Computed properties of Mg2La4HgSn (Pmmm)

The starting structure is that of MgLa2Al (P4/mmm), with Al replaced by equal parts of Hg and Sn in one ordered arrangement.

We optimised the atoms and lattice with plane-wave r2SCAN in our DFT code, keeping the symmetry. For comparison we relaxed it with the hybrid HSE06 (our DFT code), PBEsol (our DFT code) and r2SCAN+D3(BJ) (our DFT code).

Computing times, on virtual CPUs of a shared AMD EPYC server
Method | k-points | One run
r2SCAN (our DFT code) | 9×5×5 | 91 s on 1 CPU
PBEsol (our DFT code) | 9×5×5 | 65 s on 1 CPU
r2SCAN+D3(BJ) (our DFT code) | 9×5×5 | 68 s on 1 CPU
OFR2 (VASP) | 9×5×5 | not given
HSE06 (our DFT code) | 7×4×4 | 2.6 min on 4 CPUs
HISS (our DFT code) | 7×4×4 | 2.9 min on 4 CPUs
One run is the wall time to compute the 8-atom cell from scratch, at fixed geometry with those k-points, plus any analysis of its bands, orbitals and charges, which differs between methods.

HSE06 tends to make a metal's bands too wide and its moments too large, so a GGA is often nearer to measurement. The density of states is a broadened average over interpolated bands, and can be 20% or more from the value at the Fermi level itself.

The crystal is orthorhombic (Pmmm). Its primitive cell in fractional coordinates:
a, b, c = 4.277, 7.739, 7.44 Å; α, β, γ = 90°, 90°, 90°
Mg 0 0 0.5
Mg 0 0.5 0.5
Sn 0 0 0
La 0.5 0.7521 0.7613
La 0.5 0.7521 0.2387
La 0.5 0.2479 0.7613
La 0.5 0.2479 0.2387
Hg 0 0.5 0

At 0 K, r2SCAN finds no imaginary vibration at the zone centre.

Property | r2SCAN | HSE06 | PBEsol | r2SCAN+D3(BJ)
Formation energy (eV/atom) | −0.436 | −0.467 | −0.395 | −0.441
Volume per atom (Å³) | 30.78 | 30.75 | 29.25 | 30.06
Bulk modulus (GPa) | n/a | 44 | 45 | n/a
Density of states within 0.4 eV of E_F (states/eV per atom) | 0.89 | 0.71 | 0.99 | 0.88
Shear modulus (GPa) | n/a | 24 | 20 | n/a
Debye temperature from elasticity (K) | n/a | 209 | 187 | n/a

It has no band gap in r2SCAN, and the states at the Fermi level are mainly La d. It has none in HSE06 or HISS either. WC in the program GPAW has no result, as it didn't converge within the allowed steps. The machine-learned potential PET-OMAD-S has no result, as it relaxes the crystal to another structure.